Crystal record: Cd2Zn4S5Te (P3)

This crystal was modelled from Mg2Zn4S5Te (P3; itself made from ZnS by substitution) by replacing Mg by Cd.

Method
Structure relaxed by r2SCAN in the program VASP. Also run on that structure: G0W0@r2SCAN (VASP). Relaxed separately: PBEsol (GPAW).

Computing times, on virtual CPUs of a shared Intel Xeon server
Method | k-points | One run
r2SCAN (VASP) | 5×5×4 | not given
r2SCAN (GPAW) | 5×5×4 | 13 min on 8 CPUs
PBEsol (GPAW) | 5×5×4 | 4.2 min on 2 CPUs
GLLB-SC (GPAW) | 5×5×4 | 2.9 min on 2 CPUs
HSE06 (VASP) | 3×3×3 | not given
G0W0@r2SCAN (VASP) | 2×2×2 | not given
evGW0@r2SCAN (VASP) | 2×2×2 | not given
One run is the wall time to compute the 12-atom cell from scratch, at fixed geometry with those k-points, plus any analysis of its bands, orbitals and charges, which differs between methods.

The G0W0@r2SCAN gap is rough, as its basis and k-mesh aren't fully converged. Spin-orbit coupling is left out of the properties listed below, though the crystal holds Te. The formation energy's elemental references include the S8 molecule.

Structure
{"space_group": "P3 (No. 143)", "abc_angstrom": [6.945, 6.945, 6.534], "angles": [90, 90, 120], "sites": [["Cd", "1a", 0, 0, 0.0102], ["Cd", "1b", 0.3333, 0.6667, 0.9617], ["S", "1a", 0, 0, 0.4001], ["S", "3d", 0.353, 0.0308, 0.8647], ["S", "1c", 0.6667, 0.3333, 0.3675], ["Zn", "3d", 0.3405, 0.0357, 0.5071], ["Zn", "1c", 0.6667, 0.3333, 0.0046], ["Te", "1b", 0.3333, 0.6667, 0.3903]]}

Stability
At 0 K, the machine-learned potential PET-OMAD-S finds no imaginary vibration at the zone centre.

Properties
Property | Method and value
Band gap (eV) | r2SCAN gives 2.09, G0W0@r2SCAN gives 2.81, PBEsol gives 1.53
Formation energy (eV/atom) | r2SCAN gives −0.838, PBEsol gives −0.684
Volume per atom (Å³) | r2SCAN gives 22.74, PBEsol gives 22.18
Harmonic-mean electron mass (m_e) | r2SCAN gives 0.171, PBEsol gives 0.141

In r2SCAN the gap is direct; the conduction edge is mainly S s, Cd s and Zn s. The self-consistent evGW0@r2SCAN in the program VASP gives a band gap of 2.96 eV.